Crystal record: TeSeO6 (Pmma)

This crystal was modelled from WMoO6 (Pmma; itself made from WO3 by substitution) by replacing Mo by Se, then replacing W by Te.

We optimised the atoms and lattice with plane-wave PBE in VASP, keeping the symmetry. We then ran r2SCAN (VASP) on the result. For comparison we relaxed it with the machine-learned potential PET-OMat-S.

Computing times, on virtual CPUs of a shared server
Method | k-points | One run
PBE (VASP) | 4×4×7 | 2.7 min on 6 CPUs
r2SCAN (VASP) | 4×4×7 | 11 min on 6 CPUs
PET-OMat-S | n/a | under 1 s on 1 CPU
One run is the wall time to compute the 16-atom cell from scratch, at fixed geometry with those k-points, plus any analysis of its bands, orbitals and charges, which differs between methods.

A machine-learned potential finds that this structure, once disturbed, distorts and gains at least 169 meV per atom. The density of states is a broadened average over interpolated bands, and can be 20% or more from the value at the Fermi level itself. The orbitals' densities at the program's own Fermi level add up to more than the PBE density of states. Two such values in three are over 10% too low, and some by half.

The crystal is orthorhombic (Pmma). Its primitive cell in POSCAR format:
TeSeO6
1.0
7.5894 0 0
0 0 -7.4991
0 3.9052 0
O Se Te
12 2 2
Direct
0.75 0 0.5138
0.75 0.5 0.5038
0.75 0.244 0.05
0 0.5 0
0.25 0.244 0.95
0 0 0
0.25 0.5 0.4962
0.25 0 0.4862
0.25 0.756 0.95
0.5 0 0
0.75 0.756 0.05
0.5 0.5 0
0.75 0 0.9355
0.25 0 0.0645
0.75 0.5 0.9991
0.25 0.5 0.0009

Property | Method and value
Formation energy (eV/atom) | PBE gives −0.253
Volume per atom (Å³) | PBE gives 13.89, PET-OMat-S gives 13.84
Density of states within 0.4 eV of E_F (states/eV per atom) | PBE gives 0.49, r2SCAN gives 0.44

It has no band gap in PBE, and the states at the Fermi level are mainly O p. In Quantum ESPRESSO, PBE gives a formation energy of −0.131 eV/atom. Local-orbital PBE in the program CP2K has no result, as its relaxation didn't settle in 14 steps.

At 0 K, PET-OMat-S finds it unstable, with imaginary vibration at the zone centre (down to 296i cm⁻¹).